Relaxed structures: La2TaNb3Ir4

In La2TaNb3Ir4, every Ir atom was replaced by Co, Ru, Rh or Au. Each began in the structure of La2TaNb3Ir4, and the atoms and the lattice relaxed within its symmetry.

La2TaNb3Ir4 (C222), relaxed in SG4 (VASP):
{"group": "C222", "cell": {"a": 6.294, "b": 10.465, "c": 6.288}, "sites": [["Ir", "8l", 0.2499, 0.3771, 0.2501], ["La", "4k", 0.25, 0.25, 0.7506], ["Nb", "2b", 0, 0.5, 0], ["Nb", "2c", 0, 0.5, 0.5], ["Nb", "2d", 0, 0, 0.5], ["Ta", "2a", 0, 0, 0]]}

La2TaNb3Ir4 (C222), relaxed in HSE06 (our DFT code):
{"group": "C222", "cell": {"a": 6.306, "b": 10.582, "c": 6.306}, "sites": [["Ir", "8l", 0.2499, 0.3784, 0.2501], ["La", "4k", 0.25, 0.25, 0.7507], ["Nb", "2b", 0, 0.5, 0], ["Nb", "2c", 0, 0.5, 0.5], ["Nb", "2d", 0, 0, 0.5], ["Ta", "2a", 0, 0, 0]]}

La2TaNb3Ir4 (C222), relaxed in HSEsol+SOC (our DFT code):
{"group": "C222", "cell": {"a": 6.26, "b": 10.505, "c": 6.263}, "sites": [["Ir", "8l", 0.25, 0.3773, 0.25], ["La", "4k", 0.25, 0.25, 0.7507], ["Nb", "2b", 0, 0.5, 0], ["Nb", "2c", 0, 0.5, 0.5], ["Nb", "2d", 0, 0, 0.5], ["Ta", "2a", 0, 0, 0]]}

La2TaNb3Co4 (C222), relaxed in PBEsol (our DFT code):
{"group": "C222", "cell": {"a": 6.078, "b": 9.854, "c": 6.069}, "sites": [["Co", "8l", 0.2497, 0.3786, 0.2502], ["La", "4k", 0.25, 0.25, 0.7503], ["Nb", "2b", 0, 0.5, 0], ["Nb", "2c", 0, 0.5, 0.5], ["Nb", "2d", 0, 0, 0.5], ["Ta", "2a", 0, 0, 0]]}

La2TaNb3Co4 (C222), relaxed in SG4 (VASP):
{"group": "C222", "cell": {"a": 6.074, "b": 9.857, "c": 6.065}, "sites": [["Co", "8l", 0.2496, 0.3779, 0.2504], ["La", "4k", 0.25, 0.25, 0.7502], ["Nb", "2b", 0, 0.5, 0], ["Nb", "2c", 0, 0.5, 0.5], ["Nb", "2d", 0, 0, 0.5], ["Ta", "2a", 0, 0, 0]]}

La2TaNb3Co4 (C222), relaxed in HSEsol+SOC (our DFT code):
{"group": "C222", "cell": {"a": 6.018, "b": 10.064, "c": 5.999}, "sites": [["Co", "8l", 0.2498, 0.3816, 0.2503], ["La", "4k", 0.25, 0.25, 0.7504], ["Nb", "2b", 0, 0.5, 0], ["Nb", "2c", 0, 0.5, 0.5], ["Nb", "2d", 0, 0, 0.5], ["Ta", "2a", 0, 0, 0]]}

La2TaNb3Ru4 (C222), relaxed in PBEsol (our DFT code):
{"group": "C222", "cell": {"a": 6.199, "b": 10.572, "c": 6.195}, "sites": [["La", "4k", 0.25, 0.25, 0.7509], ["Nb", "2b", 0, 0.5, 0], ["Nb", "2c", 0, 0.5, 0.5], ["Nb", "2d", 0, 0, 0.5], ["Ru", "8l", 0.2495, 0.3751, 0.2503], ["Ta", "2a", 0, 0, 0]]}

La2TaNb3Ru4 (C222), relaxed in SG4 (VASP):
{"group": "C222", "cell": {"a": 6.191, "b": 10.587, "c": 6.19}, "sites": [["La", "4k", 0.25, 0.25, 0.7508], ["Nb", "2b", 0, 0.5, 0], ["Nb", "2c", 0, 0.5, 0.5], ["Nb", "2d", 0, 0, 0.5], ["Ru", "8l", 0.2494, 0.3743, 0.2505], ["Ta", "2a", 0, 0, 0]]}

La2TaNb3Ru4 (C222), relaxed in HSEsol+SOC (our DFT code):
{"group": "C222", "cell": {"a": 6.16, "b": 10.625, "c": 6.16}, "sites": [["La", "4k", 0.25, 0.25, 0.751], ["Nb", "2b", 0, 0.5, 0], ["Nb", "2c", 0, 0.5, 0.5], ["Nb", "2d", 0, 0, 0.5], ["Ru", "8l", 0.2495, 0.3754, 0.2504], ["Ta", "2a", 0, 0, 0]]}

La2TaNb3Rh4 (C222), relaxed in PBEsol (our DFT code):
{"group": "C222", "cell": {"a": 6.314, "b": 10.313, "c": 6.29}, "sites": [["La", "4k", 0.25, 0.25, 0.7506], ["Nb", "2b", 0, 0.5, 0], ["Nb", "2c", 0, 0.5, 0.5], ["Nb", "2d", 0, 0, 0.5], ["Rh", "8l", 0.25, 0.1197, 0.2499], ["Ta", "2a", 0, 0, 0]]}

La2TaNb3Rh4 (C222), relaxed in SG4 (VASP):
{"group": "C222", "cell": {"a": 6.307, "b": 10.329, "c": 6.282}, "sites": [["La", "4k", 0.25, 0.25, 0.7506], ["Nb", "2b", 0, 0.5, 0], ["Nb", "2c", 0, 0.5, 0.5], ["Nb", "2d", 0, 0, 0.5], ["Rh", "8l", 0.2499, 0.3796, 0.2501], ["Ta", "2a", 0, 0, 0]]}

La2TaNb3Rh4 (C222), relaxed in HSEsol+SOC (our DFT code):
{"group": "C222", "cell": {"a": 6.279, "b": 10.388, "c": 6.246}, "sites": [["La", "4k", 0.25, 0.25, 0.7508], ["Nb", "2b", 0, 0.5, 0], ["Nb", "2c", 0, 0.5, 0.5], ["Nb", "2d", 0, 0, 0.5], ["Rh", "8l", 0.2499, 0.381, 0.2501], ["Ta", "2a", 0, 0, 0]]}

La2TaNb3Au4 (C222), unstable to distortion according to a learned potential, relaxed in PBEsol (our DFT code):
{"group": "C222", "cell": {"a": 5.512, "b": 13.883, "c": 5.548}, "sites": [["Au", "8l", 0.248, 0.3508, 0.253], ["La", "4k", 0.25, 0.25, 0.7523], ["Nb", "2a", 0, 0, 0], ["Nb", "2b", 0, 0.5, 0], ["Nb", "2d", 0, 0, 0.5], ["Ta", "2c", 0, 0.5, 0.5]]}

La2TaNb3Au4 (C222), unstable to distortion according to a learned potential, relaxed in SG4 (VASP):
{"group": "C222", "cell": {"a": 5.519, "b": 13.8, "c": 5.558}, "sites": [["Au", "8l", 0.2482, 0.3509, 0.2527], ["La", "4k", 0.25, 0.25, 0.7521], ["Nb", "2a", 0, 0, 0], ["Nb", "2b", 0, 0.5, 0], ["Nb", "2d", 0, 0, 0.5], ["Ta", "2c", 0, 0.5, 0.5]]}

La2TaNb3Au4 (C222), unstable to distortion according to a learned potential, relaxed in HSE06 (our DFT code):
{"group": "C222", "cell": {"a": 5.519, "b": 14.207, "c": 5.562}, "sites": [["Au", "8l", 0.2482, 0.3504, 0.253], ["La", "4k", 0.25, 0.25, 0.7525], ["Nb", "2a", 0, 0, 0], ["Nb", "2b", 0, 0.5, 0], ["Nb", "2d", 0, 0, 0.5], ["Ta", "2c", 0, 0.5, 0.5]]}

La2TaNb3Au4 (C222), unstable to distortion according to a learned potential, relaxed in HSEsol+SOC (our DFT code):
{"group": "C222", "cell": {"a": 5.492, "b": 13.862, "c": 5.548}, "sites": [["Au", "8l", 0.2481, 0.3506, 0.2528], ["La", "4k", 0.25, 0.25, 0.7523], ["Nb", "2a", 0, 0, 0], ["Nb", "2b", 0, 0.5, 0], ["Nb", "2d", 0, 0, 0.5], ["Ta", "2c", 0, 0.5, 0.5]]}

La2TaNb3Au4 (C222), held on the lattice of La2TaNb3Ir4, relaxed in r2SCAN (our DFT code):
{"group": "C222", "cell": {"a": 6.342, "b": 10.592, "c": 6.332}, "sites": [["Au", "8l", 0.2459, 0.132, 0.2454], ["La", "4k", 0.25, 0.25, 0.7444], ["Nb", "2b", 0, 0.5, 0], ["Nb", "2c", 0, 0.5, 0.5], ["Nb", "2d", 0, 0, 0.5], ["Ta", "2a", 0, 0, 0]]}

La2TaNb3Au4 (C222), held on the lattice of La2TaNb3Ir4, relaxed in PBEsol (our DFT code):
{"group": "C222", "cell": {"a": 6.303, "b": 10.463, "c": 6.291}, "sites": [["Au", "8l", 0.2468, 0.1317, 0.2465], ["La", "4k", 0.25, 0.25, 0.7456], ["Nb", "2b", 0, 0.5, 0], ["Nb", "2c", 0, 0.5, 0.5], ["Nb", "2d", 0, 0, 0.5], ["Ta", "2a", 0, 0, 0]]}

La2TaNb3Au4 (C222), held on the lattice of La2TaNb3Ir4, relaxed in SG4 (VASP):
{"group": "C222", "cell": {"a": 6.294, "b": 10.464, "c": 6.288}, "sites": [["Au", "8l", 0.2472, 0.1319, 0.2471], ["La", "4k", 0.25, 0.25, 0.7463], ["Nb", "2b", 0, 0.5, 0], ["Nb", "2c", 0, 0.5, 0.5], ["Nb", "2d", 0, 0, 0.5], ["Ta", "2a", 0, 0, 0]]}

La2TaNb3Au4 (C222), held on the lattice of La2TaNb3Ir4, relaxed in HSEsol+SOC (our DFT code):
{"group": "C222", "cell": {"a": 6.262, "b": 10.504, "c": 6.262}, "sites": [["Au", "8l", 0.2458, 0.1322, 0.2457], ["La", "4k", 0.25, 0.25, 0.7446], ["Nb", "2b", 0, 0.5, 0], ["Nb", "2c", 0, 0.5, 0.5], ["Nb", "2d", 0, 0, 0.5], ["Ta", "2a", 0, 0, 0]]}
